Relaxed structures: Nb2Mo4IrAl

One point defect at a time was put into Nb2Mo4IrAl: Al vacancy; Nb vacancy (site 1 of 2); Ir-on-Nb antisite (site 1 of 2). The perfect cell has 32 atoms. Its lattice was held, and the atoms relaxed.

A neutral Al vacancy in Nb2Mo4IrAl (Pm), 32-atom cell, relaxed in r2SCAN:
31
Lattice="-4.9942 -5.0178 5.0374 4.9942 -5.0178 -5.0374 5.0214 5.0178 5.0646" pbc="T T T"
Mo 4.999 -3.76 -2.518
Nb 2.514 -5.063 -1.267
Nb 1.238 -7.527 0.049
Ir 0.015 -5.021 -0.006
Nb 1.237 -2.509 0.025
Mo 3.757 -2.509 -0.035
Ir 5.025 -0.005 0.013
Nb 6.286 -2.509 0.184
Mo 2.543 -5.012 1.28
Mo 2.543 -0.006 1.28
Mo 7.561 0.022 1.306
Al -2.477 -7.527 2.51
Mo 0.005 -6.276 2.519
Mo -0.029 -3.741 2.495
Mo 4.973 -3.743 2.529
Al 2.502 -2.509 2.512
Mo -0.029 -1.277 2.495
Mo 4.973 -1.275 2.529
Mo 5.002 1.253 2.522
Nb -2.48 -4.973 3.77
Nb 2.506 -5.014 3.817
Nb 2.506 -0.004 3.817
Ir -4.979 -5.014 5.031
Mo -1.274 -2.509 4.998
Mo 3.748 -2.509 5.027
Mo 3.768 2.509 5.008
Nb 1.231 -2.509 5.103
Ir 0.031 0.005 5.05
Mo 2.567 -0.022 6.344
Al -2.47 -2.509 7.565
Mo 0.008 -1.253 7.56

A neutral Al vacancy in Nb2Mo4IrAl (Pm), 32-atom cell, relaxed in PBEsol:
31
Lattice="-4.9676 -4.9888 5.0029 4.9676 -4.9888 -5.0029 4.9931 4.9888 5.0283" pbc="T T T"
Mo 4.973 -3.741 -2.502
Nb 2.5 -5.034 -1.261
Nb 1.238 -7.483 0.025
Ir 0.008 -4.991 0
Nb 1.232 -2.494 0.017
Mo 3.739 -2.494 -0.028
Ir 4.989 -0.004 0.015
Nb 6.249 -2.494 0.159
Mo 2.519 -4.984 1.268
Mo 2.519 -0.005 1.268
Mo 7.509 0.016 1.292
Al -2.466 -7.483 2.492
Mo 0.006 -6.237 2.501
Mo -0.025 -3.721 2.482
Mo 4.955 -3.723 2.51
Al 2.492 -2.494 2.495
Mo -0.025 -1.267 2.482
Mo 4.955 -1.266 2.51
Mo 4.975 1.244 2.506
Nb -2.468 -4.944 3.742
Nb 2.497 -4.984 3.787
Nb 2.497 -0.005 3.787
Ir -4.959 -4.987 5.003
Mo -1.259 -2.494 4.987
Mo 3.734 -2.494 5.001
Ir 0.022 0.004 5.018
Mo 3.746 2.494 4.987
Nb 1.229 -2.494 5.054
Mo 2.541 -0.016 6.295
Al -2.463 -2.494 7.514
Mo 0.007 -1.244 7.509

A neutral Nb vacancy (site 1 of 2) in Nb2Mo4IrAl (Pm), 32-atom cell, relaxed in r2SCAN:
31
Lattice="-4.9942 -5.0178 5.0374 4.9942 -5.0178 -5.0374 5.0214 5.0178 5.0646" pbc="T T T"
Mo 4.995 -3.768 -2.494
Al 2.513 -2.518 -2.524
Ir 4.974 -5.018 -0.075
Nb 1.231 -7.469 0.025
Nb 1.231 -2.566 0.025
Mo 3.744 -2.552 0.018
Nb 6.247 -2.473 0.044
Ir 0.044 0 0.009
Ir 4.977 0 0.035
Mo 2.572 -5.018 1.145
Mo 2.51 0 1.312
Mo 7.557 0 1.391
Al 2.52 -7.51 2.52
Mo -0.006 -6.279 2.494
Mo -0.006 -3.757 2.494
Mo 5.014 -3.758 2.521
Al -2.481 -2.499 2.514
Al 2.52 -2.526 2.52
Mo 0.001 -1.25 2.543
Mo 4.996 -1.248 2.538
Mo 4.996 1.248 2.538
Nb -2.471 -5.018 3.802
Nb 2.521 -5.018 3.804
Nb 2.535 0 3.81
Ir 5.035 0 5.007
Mo 3.743 -2.554 5.056
Mo -1.25 -2.466 5.055
Nb 1.253 -2.545 5.082
Mo 3.743 2.555 5.056
Mo 2.527 0 6.348
Mo 0.02 -1.26 7.558

A neutral Nb vacancy (site 1 of 2) in Nb2Mo4IrAl (Pm), 32-atom cell, relaxed in PBEsol:
31
Lattice="-4.9676 -4.9888 5.0029 4.9676 -4.9888 -5.0029 4.9931 4.9888 5.0283" pbc="T T T"
Al 2.499 -7.462 -2.499
Mo 4.975 -3.744 -2.481
Al 2.499 -2.516 -2.499
Ir 4.943 -4.989 -0.071
Nb 1.229 -7.432 0.023
Nb 1.229 -2.546 0.023
Mo 3.727 -2.529 0.019
Nb 6.214 -2.463 0.041
Ir 0.033 0 0.013
Ir 4.952 0 0.036
Mo 2.545 -4.989 1.134
Mo 2.495 0 1.301
Mo 7.505 0 1.37
Al 2.505 -7.467 2.505
Mo -0.005 -6.241 2.479
Mo -0.005 -3.737 2.479
Mo 4.986 -3.738 2.501
Al 2.505 -2.511 2.505
Mo 0.008 -1.244 2.522
Mo 4.965 -1.244 2.519
Mo 4.965 1.244 2.519
Nb -2.463 -4.989 3.77
Nb 2.507 -4.989 3.773
Nb 2.518 0 3.783
Mo -1.241 -2.46 5.022
Nb 1.246 -2.526 5.044
Mo 3.728 -2.537 5.024
Ir 5.006 0 4.971
Mo 3.728 2.537 5.024
Mo 2.514 0 6.298
Mo 0.018 -1.25 7.503

A neutral Ir-on-Nb antisite (site 1 of 2) in Nb2Mo4IrAl (Pm), 32-atom cell, relaxed in r2SCAN:
32
Lattice="-4.9942 -5.0178 5.0374 4.9942 -5.0178 -5.0374 5.0214 5.0178 5.0646" pbc="T T T"
Al 2.512 -7.5 -2.524
Mo 4.986 -3.762 -2.496
Al 2.512 -2.536 -2.524
Ir 2.511 -5.018 -1.307
Nb 1.232 -7.466 0.013
Ir 0.004 -5.018 0
Ir 4.963 -5.018 -0.001
Nb 1.232 -2.57 0.013
Mo 3.742 -2.533 0.004
Nb 6.244 -2.502 0.041
Ir 0.049 0 0.008
Ir 4.991 0 0.016
Mo 7.536 0 1.243
Mo 2.547 -5.018 1.289
Mo 2.523 0 1.287
Mo -0.006 -6.289 2.494
Mo 5.015 -3.752 2.518
Mo -0.006 -3.746 2.494
Al 2.525 -2.506 2.518
Mo -0.008 -1.255 2.542
Mo 5.025 -1.251 2.543
Mo 5.025 1.251 2.543
Nb -2.484 -5.018 3.812
Nb 2.529 -5.018 3.794
Nb 2.536 0 3.831
Mo -1.252 -2.485 5.041
Nb 1.25 -2.516 5.078
Mo 3.739 -2.547 5.064
Mo 3.739 2.547 5.064
Mo 2.533 0 6.358
Al -2.47 -2.512 7.556
Mo 0.021 -1.266 7.555

A neutral Ir-on-Nb antisite (site 1 of 2) in Nb2Mo4IrAl (Pm), 32-atom cell, relaxed in PBEsol:
32
Lattice="-4.9676 -4.9888 5.0029 4.9676 -4.9888 -5.0029 4.9931 4.9888 5.0283" pbc="T T T"
Al 2.498 -7.458 -2.509
Mo 4.959 -3.742 -2.481
Al 2.498 -2.52 -2.509
Ir 2.495 -4.989 -1.292
Nb 1.229 -7.429 0.011
Ir 0.004 -4.989 0.002
Ir 4.934 -4.989 0.004
Nb 1.229 -2.549 0.011
Mo 3.725 -2.516 0.005
Nb 6.211 -2.487 0.035
Ir 0.039 0 0.009
Ir 4.957 0 0.017
Mo 7.492 0 1.231
Mo 2.523 -4.989 1.283
Mo 2.507 0 1.276
Mo -0.004 -6.25 2.48
Mo -0.004 -3.728 2.48
Mo 4.988 -3.731 2.501
Al 2.511 -2.49 2.502
Mo -0.008 -1.247 2.522
Mo 4.999 -1.243 2.524
Mo 4.999 1.243 2.524
Nb -2.473 -4.989 3.781
Nb 2.515 -4.989 3.767
Nb 2.517 0 3.801
Mo -1.243 -2.472 5.008
Nb 1.243 -2.501 5.038
Mo 3.725 -2.527 5.027
Mo 3.725 2.527 5.027
Mo 2.517 0 6.307
Al -2.457 -2.499 7.505
Mo 0.02 -1.258 7.504
